Relaxed structures: MgCu2SiSe4

In MgCu2SiSe4, one Si atom in 4 was replaced by Rh, W or Re. All runs used one cell of 32 atoms, in which the atoms and the lattice relaxed.

MgCu2SiSe4 (Pmn21), relaxed in r2SCAN0:
{"group": "Pmn2_1", "cell": {"a": 7.943, "b": 6.8, "c": 6.51}, "sites": [["Cu", "4b", 0.2471, 0.1774, 0.9996], ["Mg", "2a", 0, 0.3467, 0.4884], ["Se", "2a", 0, 0.3581, 0.8854], ["Se", "2a", 0, 0.694, 0.341], ["Se", "4b", 0.2305, 0.8385, 0.8704], ["Si", "2a", 0, 0.6765, 0.9914]]}

Rh substituting for Si in MgCu2SiSe4 (Pmn21), 1 in 4, spin-polarized, relaxed in r2SCAN:
32
Lattice="0 6.7941 6.5995 0 -6.7102 6.512 7.9582 0.0419 6.5558" pbc="T T T"
Mg 0 -2.425 3.276
Cu 2.019 1.182 3.271
Se 2.097 -1.106 4.146
Se 0 2.073 4.291
Rh 0 -4.4 6.51
Cu 1.911 -1.168 6.566
Cu 5.937 -1.075 6.613
Si 0 2.241 6.583
Mg 4.038 2.378 6.639
Se 0 4.435 7.267
Se 1.832 -5.628 7.434
Se 1.862 1.133 7.367
Se 0 -2.218 7.456
Se 6.127 1.124 7.478
Se 3.961 -1.996 7.587
Cu 2.005 1.249 9.753
Cu 5.939 1.224 9.827
Si 3.991 -2.136 9.893
Si 3.967 4.616 9.937
Mg 0 -2.191 10.005
Se 3.988 -4.334 10.545
Se 3.971 2.418 10.589
Se 5.861 -1.064 10.702
Se 2.193 -0.992 10.744
Se 0 1.983 10.736
Se 5.765 5.761 10.788
Cu 6.048 -1.126 13.122
Cu 2.021 -1.033 13.169
Mg 3.92 2.42 13.195
Se 6.096 1.175 13.923
Se 3.998 -1.954 14.143
Cu 5.953 1.291 16.308

Rh substituting for Si in MgCu2SiSe4 (Pmn21), 1 in 4, spin-polarized, relaxed in PBEsol:
32
Lattice="0 6.7329 6.5567 0 -6.6343 6.4538 7.9321 0.0493 6.5053" pbc="T T T"
Cu 2.003 1.169 3.248
Mg 0 -2.448 3.261
Se 2.071 -1.083 4.122
Se 0 2.035 4.236
Rh 0 -4.303 6.439
Cu 1.904 -1.163 6.509
Si 0 2.223 6.531
Cu 5.93 -1.064 6.558
Mg 4.047 2.366 6.595
Se 0 4.424 7.209
Se 1.865 1.112 7.313
Se 1.785 -5.563 7.367
Se 0 -2.161 7.423
Se 6.147 1.121 7.419
Se 3.95 -1.928 7.508
Cu 2.011 1.265 9.666
Si 3.982 -2.102 9.817
Cu 5.929 1.218 9.753
Si 3.95 4.581 9.869
Mg 0 -2.132 9.974
Se 3.965 -4.313 10.439
Se 3.967 2.37 10.491
Se 5.861 -1.034 10.627
Se 2.197 -0.936 10.677
Se 0 1.894 10.671
Se 5.735 5.748 10.729
Cu 6.028 -1.114 13.014
Cu 2.002 -1.015 13.063
Mg 3.885 2.415 13.101
Se 6.067 1.162 13.818
Se 3.983 -1.879 14.013
Cu 5.921 1.315 16.171

Rh substituting for Si in MgCu2SiSe4 (Pmn21), 1 in 4, spin-polarized, relaxed in r2SCAN0:
32
Lattice="0 6.803 6.6028 0 -6.7128 6.5088 7.9451 0.0451 6.5558" pbc="T T T"
Mg 0 -2.431 3.274
Cu 2.005 1.196 3.279
Se 2.095 -1.121 4.125
Se 0 2.098 4.321
Rh 0 -4.398 6.497
Cu 1.908 -1.183 6.558
Cu 5.941 -1.083 6.597
Si 0 2.238 6.592
Mg 4.01 2.403 6.643
Se 0 4.406 7.283
Se 1.811 -5.603 7.41
Se 1.848 1.14 7.355
Se 0 -2.268 7.484
Se 6.134 1.155 7.457
Se 3.963 -1.997 7.608
Cu 5.94 1.241 9.835
Cu 2.026 1.26 9.75
Si 3.988 -2.133 9.891
Si 3.957 4.625 9.938
Mg 0 -2.191 10.037
Se 3.974 -4.302 10.556
Se 3.971 2.456 10.603
Se 5.85 -1.076 10.681
Se 2.201 -0.999 10.723
Se 0 1.988 10.752
Se 5.744 5.759 10.77
Cu 6.037 -1.138 13.114
Cu 2.004 -1.038 13.152
Mg 3.935 2.448 13.199
Se 6.097 1.185 13.911
Se 3.982 -1.952 14.164
Cu 5.919 1.305 16.306

W substituting for Si in MgCu2SiSe4 (Pmn21), 1 in 4, spin-polarized, relaxed in r2SCAN:
32
Lattice="0 6.804 6.5398 0 -6.8086 6.5446 7.9894 -0.0023 6.5422" pbc="T T T"
Mg 0 -2.366 3.293
Cu 2.049 1.182 3.31
Se 2.137 -1.11 4.141
Se 0 2.076 4.263
Cu 1.979 -1.182 6.542
W 0 -4.611 6.632
Cu 5.962 -1.229 6.558
Si 0 2.216 6.565
Mg 3.982 2.346 6.611
Se 0 4.418 7.233
Se 0 -2.292 7.334
Se 1.843 1.104 7.374
Se 1.954 -5.787 7.462
Se 6.035 1.02 7.46
Se 3.962 -2.091 7.577
Cu 2.022 1.202 9.766
Mg 0 -2.31 9.923
Si 3.993 -2.209 9.879
Cu 5.941 1.179 9.853
Si 3.996 4.597 9.877
Se 4.01 -4.403 10.562
Se 3.979 2.403 10.559
Se 2.169 -1.068 10.694
Se 5.853 -1.112 10.683
Se 0 2.052 10.742
Se 5.821 5.738 10.692
Cu 2.027 -1.231 13.1
Cu 6.011 -1.184 13.084
Mg 4.007 2.344 13.153
Se 6.146 1.102 13.916
Se 4.027 -2.094 14.119
Cu 5.968 1.2 16.308

W substituting for Si in MgCu2SiSe4 (Pmn21), 1 in 4, spin-polarized, relaxed in PBEsol:
32
Lattice="0 6.7415 6.4962 0 -6.748 6.5029 7.9587 -0.0032 6.4995" pbc="T T T"
Mg 0 -2.373 3.278
Cu 2.042 1.172 3.291
Se 2.12 -1.086 4.123
Se 0 2.028 4.214
Cu 1.972 -1.171 6.495
Cu 5.941 -1.228 6.513
Si 0 2.195 6.519
W 0 -4.562 6.604
Mg 3.979 2.326 6.569
Se 0 4.403 7.174
Se 0 -2.249 7.271
Se 1.842 1.078 7.335
Se 1.929 -5.752 7.425
Se 6.03 0.993 7.422
Se 3.945 -2.042 7.51
Cu 2.011 1.2 9.699
Si 3.977 -2.186 9.817
Cu 5.917 1.169 9.79
Si 3.982 4.558 9.813
Mg 0 -2.291 9.862
Se 3.996 -4.392 10.478
Se 3.963 2.353 10.474
Se 5.839 -1.089 10.623
Se 2.157 -1.034 10.637
Se 5.802 5.711 10.634
Se 0 1.985 10.69
Cu 2.017 -1.232 13.013
Cu 5.986 -1.175 12.995
Mg 3.979 2.323 13.069
Se 6.116 1.075 13.835
Se 4.013 -2.045 14.009
Cu 5.947 1.197 16.198

W substituting for Si in MgCu2SiSe4 (Pmn21), 1 in 4, spin-polarized, relaxed in r2SCAN0:
32
Lattice="0 6.8267 6.5414 0 -6.8271 6.5418 7.9847 -0.0002 6.5416" pbc="T T T"
Mg 0 -2.371 3.293
Cu 2.049 1.193 3.318
Se 2.144 -1.128 4.12
Se 0 2.102 4.286
Cu 1.982 -1.183 6.539
W 0 -4.63 6.627
Cu 5.963 -1.242 6.553
Si 0 2.223 6.567
Mg 3.967 2.366 6.615
Se 0 4.399 7.244
Se 0 -2.328 7.347
Se 1.959 -5.786 7.442
Se 6.026 1.041 7.441
Se 1.833 1.124 7.357
Se 3.961 -2.111 7.596
Cu 2.033 1.209 9.767
Mg 0 -2.319 9.931
Si 3.992 -2.212 9.876
Cu 5.936 1.192 9.86
Si 3.993 4.615 9.876
Se 4.006 -4.379 10.572
Se 3.978 2.448 10.572
Se 2.175 -1.087 10.674
Se 5.841 -1.128 10.662
Se 0 2.08 10.75
Se 5.809 5.74 10.674
Cu 2.022 -1.242 13.095
Cu 6.003 -1.183 13.08
Mg 4.017 2.366 13.156
Se 6.152 1.124 13.899
Se 4.023 -2.111 14.138
Cu 5.951 1.209 16.309

Re substituting for Si in MgCu2SiSe4 (Pmn21), 1 in 4, spin-polarized, relaxed in r2SCAN:
32
Lattice="0 6.7828 6.5195 0 -6.8059 6.5435 7.9808 -0.0115 6.5315" pbc="T T T"
Mg 0 -2.378 3.305
Cu 2.04 1.167 3.286
Se 2.135 -1.112 4.135
Se 0 2.064 4.253
Cu 1.951 -1.188 6.536
Re 0 -4.624 6.628
Cu 5.956 -1.223 6.564
Si 0 2.207 6.552
Mg 3.982 2.333 6.59
Se 0 4.406 7.223
Se 0 -2.342 7.315
Se 1.928 -5.765 7.442
Se 6.053 1.029 7.43
Se 1.839 1.093 7.366
Se 3.951 -2.086 7.563
Cu 2.003 1.179 9.758
Cu 5.941 1.156 9.818
Mg 0 -2.324 9.899
Si 3.987 -2.217 9.865
Si 3.994 4.577 9.853
Se 4.005 -4.414 10.537
Se 3.976 2.38 10.525
Se 2.163 -1.085 10.688
Se 5.846 -1.123 10.666
Se 5.818 5.709 10.676
Se 0 2.032 10.754
Cu 2.025 -1.234 13.096
Cu 6.029 -1.2 13.068
Mg 3.998 2.321 13.121
Se 6.142 1.082 13.898
Se 4.03 -2.097 14.094
Cu 5.977 1.167 16.289

Re substituting for Si in MgCu2SiSe4 (Pmn21), 1 in 4, spin-polarized, relaxed in PBEsol:
32
Lattice="0 6.7215 6.4789 0 -6.7427 6.5011 7.9523 -0.0106 6.49" pbc="T T T"
Mg 0 -2.384 3.284
Cu 2.036 1.159 3.272
Se 2.118 -1.089 4.118
Se 0 2.016 4.205
Cu 1.957 -1.172 6.491
Cu 5.935 -1.221 6.515
Si 0 2.189 6.507
Re 0 -4.567 6.597
Mg 3.985 2.307 6.556
Se 0 -2.288 7.238
Se 0 4.395 7.164
Se 1.838 1.071 7.332
Se 1.895 -5.733 7.41
Se 6.057 0.999 7.399
Se 3.939 -2.039 7.497
Cu 2 1.187 9.695
Mg 0 -2.304 9.829
Si 3.971 -2.191 9.804
Cu 5.916 1.149 9.762
Si 3.981 4.541 9.793
Se 3.963 2.334 10.449
Se 3.989 -4.399 10.46
Se 5.835 -1.099 10.608
Se 2.149 -1.048 10.628
Se 5.803 5.684 10.616
Se 0 1.964 10.703
Cu 2.017 -1.232 13.005
Cu 5.996 -1.183 12.981
Mg 3.967 2.297 13.046
Se 6.114 1.061 13.822
Se 4.013 -2.05 13.987
Cu 5.953 1.177 16.185

Re substituting for Si in MgCu2SiSe4 (Pmn21), 1 in 4, spin-polarized, relaxed in r2SCAN0:
32
Lattice="0 6.8037 6.5211 0 -6.8217 6.5397 7.9783 -0.009 6.5304" pbc="T T T"
Mg 0 -2.377 3.311
Cu 2.038 1.181 3.294
Se 2.144 -1.127 4.113
Se 0 2.089 4.278
Cu 1.955 -1.192 6.529
Re 0 -4.647 6.627
Cu 5.962 -1.238 6.557
Si 0 2.212 6.557
Mg 3.963 2.359 6.59
Se 0 4.385 7.239
Se 0 -2.383 7.329
Se 1.938 -5.759 7.417
Se 1.829 1.111 7.35
Se 6.04 1.054 7.408
Se 3.953 -2.1 7.581
Cu 2.015 1.183 9.759
Cu 5.94 1.172 9.825
Mg 0 -2.333 9.908
Si 3.987 -2.219 9.86
Si 3.991 4.593 9.85
Se 4.002 -4.389 10.544
Se 3.976 2.424 10.535
Se 5.835 -1.136 10.643
Se 2.17 -1.104 10.667
Se 5.808 5.709 10.657
Se 0 2.062 10.765
Cu 2.017 -1.247 13.087
Cu 6.024 -1.201 13.059
Mg 4.016 2.35 13.12
Se 6.15 1.102 13.881
Se 4.026 -2.109 14.111
Cu 5.963 1.174 16.29
